Relaxed structures: MgBeZn2S4

A uniaxial stress strained MgBeZn2S4 along [1-100]. Positive strain is tensile. Indices refer to the conventional cell of the ordered crystal (R3m). The atoms and the rest of the lattice relaxed, so that the only stress is the imposed one.

MgBeZn2S4 (R3m), -2.4% uniaxial strain along [1-100], relaxed in PBEsol (VASP):
{"group": "Cm", "cell": {"a": 6.332, "b": 3.781, "c": 12.607, "beta": 100.46}, "sites": [["Be", "2a", 0.2536, 0, 0.7584], ["Mg", "2a", 0.0014, 0.5, 0.511], ["S", "2a", 0.0612, 0, 0.1782], ["S", "2a", 0.0696, 0.5, 0.7087], ["S", "2a", 0.3101, 0, 0.9259], ["S", "2a", 0.3114, 0.5, 0.4306], ["Zn", "2a", 0.2469, 0.5, 0.245], ["Zn", "2a", 0.4957, 0.5, 0.9923]]}

MgBeZn2S4 (R3m), -1.2% uniaxial strain along [1-100], relaxed in PBEsol (VASP):
{"group": "Cm", "cell": {"a": 6.41, "b": 3.76, "c": 12.571, "beta": 100.15}, "sites": [["Be", "2a", 0.2534, 0, 0.7583], ["Mg", "2a", 0.0023, 0.5, 0.5107], ["S", "2a", 0.0602, 0, 0.1784], ["S", "2a", 0.0698, 0.5, 0.7088], ["S", "2a", 0.3096, 0, 0.9262], ["S", "2a", 0.3106, 0.5, 0.4308], ["Zn", "2a", 0.2475, 0.5, 0.2447], ["Zn", "2a", 0.4967, 0.5, 0.9921]]}

MgBeZn2S4 (R3m), +1.2% uniaxial strain along [1-100], relaxed in PBEsol (VASP):
{"group": "Cm", "cell": {"a": 6.566, "b": 3.724, "c": 12.499, "beta": 99.72}, "sites": [["Be", "2a", 0.2485, 0.5, 0.2418], ["Mg", "2a", 0.4953, 0, 0.49], ["S", "2a", 0.19, 0, 0.5687], ["S", "2a", 0.1919, 0.5, 0.0732], ["S", "2a", 0.4306, 0, 0.291], ["S", "2a", 0.4409, 0.5, 0.8211], ["Zn", "2a", 0.0019, 0, 0.0085], ["Zn", "2a", 0.2508, 0, 0.7559]]}

MgBeZn2S4 (R3m), +2.4% uniaxial strain along [1-100], relaxed in PBEsol (VASP):
{"group": "Cm", "cell": {"a": 6.644, "b": 3.708, "c": 12.462, "beta": 99.54}, "sites": [["Be", "2a", 0.2498, 0.5, 0.2418], ["Mg", "2a", 0.4938, 0, 0.4904], ["S", "2a", 0.19, 0, 0.5684], ["S", "2a", 0.1927, 0.5, 0.0729], ["S", "2a", 0.4306, 0, 0.2909], ["S", "2a", 0.4415, 0.5, 0.8208], ["Zn", "2a", 0.0015, 0, 0.0087], ["Zn", "2a", 0.2501, 0, 0.7561]]}

MgBeZn2S4 (R3m), +2.4% uniaxial strain along [1-100], other dimensions held, relaxed in PBEsol (VASP):
{"group": "Cm", "cell": {"a": 6.644, "b": 3.746, "c": 12.538, "beta": 100.17}, "sites": [["Be", "2a", 0.2491, 0, 0.7585], ["Mg", "2a", 0.0066, 0.5, 0.5093], ["S", "2a", 0.0594, 0, 0.1793], ["S", "2a", 0.0677, 0.5, 0.709], ["S", "2a", 0.3075, 0, 0.9273], ["S", "2a", 0.3107, 0.5, 0.4316], ["Zn", "2a", 0.2505, 0.5, 0.2438], ["Zn", "2a", 0.4984, 0.5, 0.9913]]}
